Relaxed structures: Pb3MgSnSe5

The Mg and Sn atoms of Pb3MgSnSe5 were arranged in different patterns on the sites that they share. All patterns used one cell of 20 atoms with 4 of these sites, and the atoms and the lattice relaxed.

Pb3MgSnSe5 (R3m), relaxed in r2SCAN (VASP):
{"group": "R3m", "cell": {"a": 4.242, "c": 52.524}, "sites": [["Mg", "3a", 0, 0, 0.6007], ["Pb", "3a", 0, 0, 0.2041], ["Pb", "3a", 0, 0, 0.3975], ["Pb", "3a", 0, 0, 0.8009], ["Se", "3a", 0, 0, 0.0994], ["Se", "3a", 0, 0, 0.2953], ["Se", "3a", 0, 0, 0.5028], ["Se", "3a", 0, 0, 0.6959], ["Se", "3a", 0, 0, 0.9073], ["Sn", "3a", 0, 0, 0.9961]]}

Pb3MgSnSe5 (R3m), relaxed in PBEsol (VASP):
{"group": "R3m", "cell": {"a": 4.206, "c": 51.791}, "sites": [["Mg", "3a", 0, 0, 0.3992], ["Pb", "3a", 0, 0, 0.1991], ["Pb", "3a", 0, 0, 0.6024], ["Pb", "3a", 0, 0, 0.7959], ["Se", "3a", 0, 0, 0.0929], ["Se", "3a", 0, 0, 0.3042], ["Se", "3a", 0, 0, 0.4973], ["Se", "3a", 0, 0, 0.7046], ["Se", "3a", 0, 0, 0.9006], ["Sn", "3a", 0, 0, 0.0038]]}

Pb3MgSnSe5 (R-3m), R-3m order with 33% unlike pairs, relaxed in PBEsol (VASP):
{"group": "R-3m", "cell": {"a": 4.206, "c": 103.587}, "sites": [["Mg", "6c", 0, 0, 0.4], ["Pb", "3a", 0, 0, 0], ["Pb", "3b", 0, 0, 0.5], ["Pb", "6c", 0, 0, 0.2016], ["Pb", "6c", 0, 0, 0.2984], ["Se", "6c", 0, 0, 0.053], ["Se", "6c", 0, 0, 0.1492], ["Se", "6c", 0, 0, 0.2529], ["Se", "6c", 0, 0, 0.3508], ["Se", "6c", 0, 0, 0.4474], ["Sn", "6c", 0, 0, 0.0977]]}

Pb3MgSnSe5 (R-3m), R-3m order with 0% unlike pairs, relaxed in r2SCAN (VASP):
{"group": "R-3m", "cell": {"a": 4.234, "c": 105.209}, "sites": [["Mg", "6c", 0, 0, 0.1523], ["Pb", "6c", 0, 0, 0.0508], ["Pb", "6c", 0, 0, 0.2476], ["Pb", "6c", 0, 0, 0.4541], ["Se", "3a", 0, 0, 0], ["Se", "3b", 0, 0, 0.5], ["Se", "6c", 0, 0, 0.1033], ["Se", "6c", 0, 0, 0.1945], ["Se", "6c", 0, 0, 0.3002], ["Se", "6c", 0, 0, 0.4016], ["Sn", "6c", 0, 0, 0.3499]]}

Pb3MgSnSe5 (R-3m), R-3m order with 0% unlike pairs, relaxed in PBEsol (VASP):
{"group": "R-3m", "cell": {"a": 4.193, "c": 103.925}, "sites": [["Mg", "6c", 0, 0, 0.1523], ["Pb", "6c", 0, 0, 0.0507], ["Pb", "6c", 0, 0, 0.2476], ["Pb", "6c", 0, 0, 0.454], ["Se", "3a", 0, 0, 0], ["Se", "3b", 0, 0, 0.5], ["Se", "6c", 0, 0, 0.1032], ["Se", "6c", 0, 0, 0.1947], ["Se", "6c", 0, 0, 0.3003], ["Se", "6c", 0, 0, 0.4015], ["Sn", "6c", 0, 0, 0.3499]]}
